Relaxed structures: ThOTe

In ThOTe, every Te atom was replaced by S or Se. Each began in the structure of ThOTe, and the atoms and the lattice relaxed within its symmetry.

ThOTe (P4/nmm), relaxed in PBEsol (our DFT code):
{"group": "P4/nmm", "origin": 2, "cell": {"a": 4.1, "c": 7.501}, "sites": [["O", "2a", 0.25, 0.75, 0], ["Te", "2c", 0.25, 0.25, 0.3673], ["Th", "2c", 0.25, 0.25, 0.8307]]}

ThOTe (P4/nmm), relaxed in LDA (VASP):
{"group": "P4/nmm", "origin": 2, "cell": {"a": 4.088, "c": 7.435}, "sites": [["O", "2a", 0.25, 0.75, 0], ["Te", "2c", 0.25, 0.25, 0.3675], ["Th", "2c", 0.25, 0.25, 0.8303]]}

ThOS (P4/nmm), relaxed in PBEsol (our DFT code):
{"group": "P4/nmm", "origin": 2, "cell": {"a": 3.936, "c": 6.696}, "sites": [["O", "2a", 0.25, 0.75, 0], ["S", "2c", 0.25, 0.25, 0.3618], ["Th", "2c", 0.25, 0.25, 0.7997]]}

ThOS (P4/nmm), relaxed in LDA (VASP):
{"group": "P4/nmm", "origin": 2, "cell": {"a": 3.922, "c": 6.658}, "sites": [["O", "2a", 0.25, 0.75, 0], ["S", "2c", 0.25, 0.25, 0.3616], ["Th", "2c", 0.25, 0.25, 0.7995]]}

ThOSe (P4/nmm), relaxed in LDA (VASP):
{"group": "P4/nmm", "origin": 2, "cell": {"a": 3.983, "c": 6.937}, "sites": [["O", "2a", 0.25, 0.75, 0], ["Se", "2c", 0.25, 0.25, 0.3641], ["Th", "2c", 0.25, 0.25, 0.8114]]}

ThOSe (P4/nmm), held on the lattice of ThOTe, relaxed in PBEsol (our DFT code):
{"group": "P4/nmm", "origin": 2, "cell": {"a": 4.1, "c": 7.501}, "sites": [["O", "2a", 0.25, 0.75, 0], ["Se", "2c", 0.25, 0.25, 0.3479], ["Th", "2c", 0.25, 0.25, 0.8249]]}

ThOSe (P4/nmm), held on the lattice of ThOTe, relaxed in LDA (VASP):
{"group": "P4/nmm", "origin": 2, "cell": {"a": 4.087, "c": 7.437}, "sites": [["O", "2a", 0.25, 0.75, 0], ["Se", "2c", 0.25, 0.25, 0.3498], ["Th", "2c", 0.25, 0.25, 0.8236]]}
